Relaxed structures: Mg7ZnO8

One point defect at a time was put into Mg7ZnO8: O vacancy (site 2 of 8); O vacancy (site 7 of 8). The perfect cell has 32 atoms. Its lattice was held, and the atoms relaxed.

Mg7ZnO8 (started in Cm), relaxed in BEEF-vdW (VASP):
32
Lattice="-1.5844 -3.3151 5.5097 1.5844 -3.3151 -5.5097 9.1525 1.6576 5.6123" pbc="T T T"
Zn 3.592 -3.317 -2.933
Mg 0.559 -3.316 -1.832
O 2.484 -3.315 -1.249
Mg 5.543 -3.316 -0.39
Mg 2.805 -4.973 -0.2
Mg 2.805 -1.657 -0.2
O 4.727 -1.658 0.362
Mg -0.237 -4.973 0.933
Mg -0.237 -1.658 0.933
Mg 7.756 -1.655 1.233
O 1.702 -4.974 1.461
O 1.702 -1.659 1.461
O 9.679 -1.658 1.787
Mg 4.749 -4.974 2.354
Mg 4.749 -1.659 2.354
Zn 2.008 -3.317 2.577
O 6.68 -1.656 2.912
O 3.971 -3.316 3.13
O 3.971 -0.001 3.13
Mg -1.025 -3.316 3.677
Mg 6.967 -3.313 3.988
Mg 6.967 0.002 3.988
O 0.899 -3.315 4.261
O 8.899 -3.316 4.545
O 8.899 0 4.545
Mg 3.959 -3.316 5.12
O 5.887 -3.313 5.668
O 5.887 0.002 5.668
O 3.142 -1.658 5.871
Mg 6.172 -1.655 6.742
O 8.095 -1.658 7.296
O 5.095 -1.656 8.422

Mg7ZnO8 (Cm), relaxed in r2SCAN+D3(BJ) (our DFT code):
{"group": "Cm", "cell": {"a": 20.933, "b": 3.271, "c": 5.657, "beta": 105.67}, "sites": [["Mg", "2a", 0.0012, 0, 0.3358], ["Mg", "2a", 0.0013, 0.5, 0.8331], ["Mg", "2a", 0.1269, 0.5, 0.2953], ["Mg", "2a", 0.2512, 0.5, 0.0851], ["Mg", "2a", 0.2515, 0, 0.5842], ["Mg", "2a", 0.376, 0.5, 0.5429], ["Mg", "2a", 0.3765, 0, 0.0431], ["O", "2a", 0.0994, 0, 0.4309], ["O", "2a", 0.0996, 0.5, 0.9345], ["O", "2a", 0.2247, 0.5, 0.3918], ["O", "2a", 0.2261, 0, 0.8928], ["O", "2a", 0.3494, 0, 0.6828], ["O", "2a", 0.3495, 0.5, 0.1826], ["O", "2a", 0.4738, 0.5, 0.6408], ["O", "2a", 0.4748, 0, 0.1414], ["Zn", "2a", 0.1273, 0, 0.7923]]}

A neutral O vacancy (site 2 of 8) in Mg7ZnO8 (Cm), 32-atom cell, relaxed in HSE06 (our DFT code):
31
Lattice="-1.5678 -3.2804 5.4534 1.5678 -3.2804 -5.4534 8.9797 1.6402 5.5329" pbc="T T T"
Zn 3.785 -3.278 -2.839
Mg 0.582 -3.283 -1.825
O 2.484 -3.282 -1.262
Mg 5.396 -3.282 -0.401
Mg 2.733 -4.923 -0.206
Mg 2.733 -1.638 -0.21
O 4.642 -1.638 0.348
Mg -0.228 -4.933 0.933
Mg -0.211 -1.627 0.942
Mg 7.584 -1.64 1.195
O 1.687 -4.94 1.469
O 1.7 -1.624 1.473
O 9.478 -1.644 1.74
Mg 4.626 -4.912 2.307
Mg 4.613 -1.649 2.304
Zn 1.946 -3.285 2.532
O 6.514 -1.628 2.866
O 3.885 -3.283 3.086
Mg -1.016 -3.277 3.635
Mg 6.821 -3.276 3.93
Mg 6.849 -0.003 3.939
O 0.883 -3.28 4.201
O 8.736 -3.276 4.476
O 8.753 -0.004 4.486
Mg 3.86 -3.279 5.048
O 5.762 -3.278 5.591
O 5.736 -0.001 5.571
O 3.073 -1.642 5.804
Mg 6.033 -1.64 6.649
O 7.936 -1.636 7.197
O 4.963 -1.65 8.321

A neutral O vacancy (site 2 of 8) in Mg7ZnO8 (Cm), 32-atom cell, relaxed in PBEsol (our DFT code):
31
Lattice="-1.5716 -3.2905 5.466 1.5716 -3.2905 -5.466 8.9615 1.6452 5.5342" pbc="T T T"
Zn 3.808 -3.287 -2.838
Mg 0.587 -3.293 -1.834
O 2.498 -3.293 -1.276
Mg 5.377 -3.292 -0.418
Mg 2.728 -4.939 -0.212
Mg 2.728 -1.643 -0.218
O 4.638 -1.642 0.343
Mg -0.23 -4.948 0.94
Mg -0.208 -1.632 0.951
Mg 7.56 -1.645 1.186
O 1.694 -4.96 1.484
O 1.713 -1.624 1.489
O 9.46 -1.65 1.732
Mg 4.599 -4.933 2.307
Mg 4.584 -1.648 2.303
Zn 1.94 -3.296 2.535
O 6.495 -1.631 2.866
O 3.872 -3.293 3.087
Mg -1.019 -3.287 3.64
Mg 6.803 -3.285 3.928
Mg 6.838 -0.004 3.94
O 0.886 -3.289 4.202
O 8.728 -3.284 4.479
O 8.749 -0.005 4.49
Mg 3.842 -3.289 5.051
O 5.748 -3.288 5.595
O 5.718 -0.001 5.571
O 3.065 -1.649 5.813
Mg 6.006 -1.643 6.652
O 7.916 -1.64 7.2
O 4.943 -1.657 8.335

A neutral O vacancy (site 2 of 8) in Mg7ZnO8 (Cm), 32-atom cell, relaxed in r2SCAN (our DFT code):
31
Lattice="-1.5677 -3.2808 5.4529 1.5677 -3.2808 -5.4529 8.9581 1.6404 5.5263" pbc="T T T"
Zn 3.823 -3.277 -2.826
Mg 0.588 -3.283 -1.828
O 2.49 -3.283 -1.268
Mg 5.374 -3.282 -0.409
Mg 2.724 -4.924 -0.209
Mg 2.724 -1.638 -0.214
O 4.632 -1.637 0.344
Mg -0.227 -4.935 0.936
Mg -0.207 -1.625 0.947
Mg 7.559 -1.64 1.188
O 1.688 -4.947 1.475
O 1.706 -1.618 1.48
O 9.453 -1.645 1.733
Mg 4.603 -4.915 2.302
Mg 4.587 -1.648 2.299
Zn 1.936 -3.286 2.527
O 6.492 -1.626 2.862
O 3.872 -3.284 3.082
Mg -1.016 -3.277 3.633
Mg 6.801 -3.275 3.924
Mg 6.836 -0.004 3.935
O 0.883 -3.28 4.197
O 8.719 -3.275 4.471
O 8.739 -0.005 4.483
Mg 3.844 -3.28 5.042
O 5.745 -3.278 5.585
O 5.715 -0.002 5.562
O 3.063 -1.644 5.801
Mg 6.011 -1.639 6.642
O 7.916 -1.635 7.189
O 4.944 -1.652 8.317

A neutral O vacancy (site 2 of 8) in Mg7ZnO8 (Cm), 32-atom cell, relaxed in BEEF-vdW (VASP):
31
Lattice="-1.5844 -3.3151 5.5097 1.5844 -3.3151 -5.5097 9.1525 1.6576 5.6123" pbc="T T T"
Zn 3.895 -3.312 -2.845
Mg 0.595 -3.317 -1.842
O 2.516 -3.316 -1.263
Mg 5.495 -3.317 -0.388
Mg 2.787 -4.975 -0.204
Mg 2.787 -1.656 -0.206
O 4.72 -1.654 0.359
Mg -0.225 -4.987 0.944
Mg -0.208 -1.643 0.953
Mg 7.729 -1.655 1.225
O 1.714 -4.995 1.477
O 1.727 -1.637 1.482
O 9.644 -1.661 1.778
Mg 4.717 -4.962 2.341
Mg 4.705 -1.671 2.339
Zn 1.984 -3.32 2.563
O 6.628 -1.644 2.907
O 3.963 -3.319 3.132
Mg -1.024 -3.313 3.675
Mg 6.956 -3.309 3.987
Mg 6.983 -0.002 3.995
O 0.894 -3.315 4.256
O 8.893 -3.311 4.54
O 8.908 -0.004 4.55
Mg 3.949 -3.315 5.116
O 5.842 0 5.64
O 5.873 -3.312 5.663
O 3.134 -1.663 5.871
Mg 6.162 -1.656 6.735
O 8.088 -1.654 7.29
O 5.06 -1.668 8.419

A neutral O vacancy (site 2 of 8) in Mg7ZnO8 (Cm), 32-atom cell, relaxed in r2SCAN+D3(BJ) (our DFT code):
31
Lattice="-1.5631 -3.2713 5.4367 1.5631 -3.2713 -5.4367 8.9037 1.6357 5.5018" pbc="T T T"
Zn 3.812 -3.267 -2.818
Mg 0.586 -3.274 -1.824
O 2.483 -3.274 -1.267
Mg 5.34 -3.273 -0.419
Mg 2.706 -4.91 -0.21
Mg 2.706 -1.634 -0.216
O 4.608 -1.633 0.34
Mg -0.231 -4.922 0.933
Mg -0.207 -1.62 0.945
Mg 7.509 -1.636 1.177
O 1.68 -4.936 1.471
O 1.7 -1.611 1.477
O 9.398 -1.64 1.72
Mg 4.572 -4.906 2.293
Mg 4.554 -1.639 2.289
Zn 1.922 -3.278 2.517
O 6.453 -1.62 2.849
O 3.852 -3.275 3.07
Mg -1.016 -3.267 3.621
Mg 6.757 -3.265 3.904
Mg 6.796 -0.004 3.918
O 0.877 -3.27 4.183
O 8.669 -3.265 4.451
O 8.693 -0.005 4.464
Mg 3.815 -3.27 5.022
O 5.679 -0.002 5.538
O 5.71 -3.268 5.563
O 3.043 -1.639 5.782
Mg 5.968 -1.633 6.614
O 7.869 -1.63 7.16
O 4.913 -1.649 8.289

A neutral O vacancy (site 7 of 8) in Mg7ZnO8 (Cm), 32-atom cell, relaxed in HSE06 (our DFT code):
31
Lattice="-1.5678 -3.2804 5.4534 1.5678 -3.2804 -5.4534 8.9797 1.6402 5.5329" pbc="T T T"
Zn 3.523 -3.276 -2.912
Mg 0.549 -3.282 -1.816
O 2.451 -3.283 -1.25
Mg 5.443 -3.282 -0.4
Mg 2.747 -4.921 -0.204
Mg 2.737 -1.64 -0.212
O 4.638 -1.64 0.342
Mg -0.236 -4.919 0.924
Mg -0.231 -1.642 0.927
Mg 7.612 -1.641 1.21
O 1.678 -4.92 1.453
O 1.686 -1.641 1.457
O 9.516 -1.641 1.748
Mg 4.66 -4.921 2.318
Mg 4.616 -1.64 2.306
Zn 1.957 -3.285 2.541
O 3.884 -3.283 3.085
O 3.882 0.003 3.085
Mg -1.017 -3.279 3.635
Mg 6.835 -3.276 3.93
Mg 6.839 -0.004 3.932
O 0.885 -3.278 4.203
O 8.744 -3.283 4.483
O 8.75 0.002 4.485
Mg 3.875 -3.279 5.054
O 5.782 -3.285 5.597
O 5.782 0.004 5.596
O 3.081 -1.64 5.803
Mg 6.046 -1.64 6.657
O 7.948 -1.639 7.202
O 4.999 -1.641 8.331

A neutral O vacancy (site 7 of 8) in Mg7ZnO8 (Cm), 32-atom cell, relaxed in PBEsol (our DFT code):
31
Lattice="-1.5716 -3.2905 5.466 1.5716 -3.2905 -5.466 8.9615 1.6452 5.5342" pbc="T T T"
Zn 3.521 -3.285 -2.921
Mg 0.553 -3.292 -1.822
O 2.46 -3.293 -1.26
Mg 5.429 -3.292 -0.409
Mg 2.743 -4.936 -0.21
Mg 2.733 -1.645 -0.22
O 4.637 -1.645 0.338
Mg -0.238 -4.934 0.93
Mg -0.23 -1.647 0.934
Mg 7.59 -1.646 1.204
O 1.683 -4.936 1.464
O 1.695 -1.646 1.469
O 9.5 -1.646 1.741
Mg 4.642 -4.936 2.316
Mg 4.588 -1.645 2.302
Zn 1.95 -3.296 2.546
O 3.874 -3.294 3.087
O 3.873 0.004 3.087
Mg -1.022 -3.289 3.64
Mg 6.819 -3.283 3.928
Mg 6.823 -0.007 3.93
O 0.887 -3.288 4.205
O 8.735 -3.291 4.485
O 8.741 0.001 4.488
Mg 3.859 -3.289 5.058
O 5.77 -3.294 5.602
O 5.769 0.004 5.6
O 3.074 -1.645 5.812
Mg 6.024 -1.645 6.661
O 7.93 -1.644 7.207
O 4.985 -1.646 8.344

A neutral O vacancy (site 7 of 8) in Mg7ZnO8 (Cm), 32-atom cell, relaxed in r2SCAN (our DFT code):
31
Lattice="-1.5677 -3.2808 5.4529 1.5677 -3.2808 -5.4529 8.9581 1.6404 5.5263" pbc="T T T"
Zn 3.516 -3.277 -2.913
Mg 0.549 -3.282 -1.816
O 2.451 -3.283 -1.252
Mg 5.429 -3.282 -0.404
Mg 2.742 -4.921 -0.207
Mg 2.731 -1.64 -0.215
O 4.631 -1.64 0.339
Mg -0.236 -4.92 0.925
Mg -0.231 -1.642 0.929
Mg 7.591 -1.641 1.207
O 1.678 -4.921 1.455
O 1.687 -1.641 1.459
O 9.497 -1.641 1.742
Mg 4.644 -4.922 2.314
Mg 4.6 -1.64 2.302
Zn 1.95 -3.285 2.54
O 3.874 -3.284 3.082
O 3.872 0.003 3.082
Mg -1.018 -3.279 3.634
Mg 6.817 -3.274 3.923
Mg 6.821 -0.007 3.925
O 0.884 -3.278 4.2
O 8.727 -3.283 4.478
O 8.733 0.002 4.481
Mg 3.861 -3.28 5.049
O 5.768 -3.285 5.592
O 5.768 0.005 5.591
O 3.074 -1.64 5.8
Mg 6.026 -1.64 6.65
O 7.928 -1.64 7.196
O 4.984 -1.641 8.326

A neutral O vacancy (site 7 of 8) in Mg7ZnO8 (Cm), 32-atom cell, relaxed in BEEF-vdW (VASP):
31
Lattice="-1.5844 -3.3151 5.5097 1.5844 -3.3151 -5.5097 9.1525 1.6576 5.6123" pbc="T T T"
Zn 3.587 -3.313 -2.932
Mg 0.557 -3.317 -1.832
O 2.481 -3.316 -1.25
Mg 5.547 -3.318 -0.389
Mg 2.805 -4.972 -0.199
Mg 2.798 -1.657 -0.206
O 4.722 -1.658 0.356
Mg -0.238 -4.972 0.934
Mg -0.234 -1.659 0.936
Mg 7.754 -1.656 1.241
O 1.701 -4.973 1.46
O 1.707 -1.658 1.463
O 9.681 -1.658 1.787
Mg 4.721 -1.659 2.344
Mg 4.756 -4.974 2.353
Zn 2.003 -3.319 2.578
O 3.97 -3.318 3.13
O 3.969 0.001 3.129
Mg -1.026 -3.315 3.675
Mg 6.967 -3.308 3.985
Mg 6.97 -0.004 3.987
O 0.897 -3.313 4.259
O 8.899 -3.317 4.546
O 8.903 0.001 4.548
Mg 3.963 -3.314 5.122
O 5.892 -3.316 5.669
O 5.892 0.004 5.669
O 3.143 -1.658 5.871
Mg 6.177 -1.655 6.743
O 8.1 -1.657 7.297
O 5.102 -1.657 8.426

A neutral O vacancy (site 7 of 8) in Mg7ZnO8 (Cm), 32-atom cell, relaxed in r2SCAN+D3(BJ) (our DFT code):
31
Lattice="-1.5631 -3.2713 5.4367 1.5631 -3.2713 -5.4367 8.9037 1.6357 5.5018" pbc="T T T"
Zn 3.498 -3.268 -2.908
Mg 0.547 -3.273 -1.811
O 2.443 -3.273 -1.249
Mg 5.396 -3.272 -0.408
Mg 2.724 -4.908 -0.209
Mg 2.714 -1.635 -0.215
O 4.608 -1.635 0.337
Mg -0.24 -4.906 0.921
Mg -0.235 -1.637 0.924
Mg 7.54 -1.636 1.201
O 1.67 -4.907 1.45
O 1.677 -1.636 1.453
O 9.443 -1.636 1.731
Mg 4.615 -4.907 2.303
Mg 4.58 -1.636 2.293
Zn 1.935 -3.275 2.53
O 3.856 -3.273 3.07
O 3.855 0.002 3.07
Mg -1.02 -3.27 3.622
Mg 6.772 -3.259 3.901
Mg 6.775 -0.012 3.903
O 0.878 -3.269 4.187
O 8.677 -3.272 4.457
O 8.682 0.001 4.459
Mg 3.834 -3.27 5.03
O 5.734 -3.276 5.57
O 5.733 0.005 5.569
O 3.054 -1.636 5.78
Mg 5.985 -1.635 6.623
O 7.88 -1.635 7.167
O 4.953 -1.636 8.297
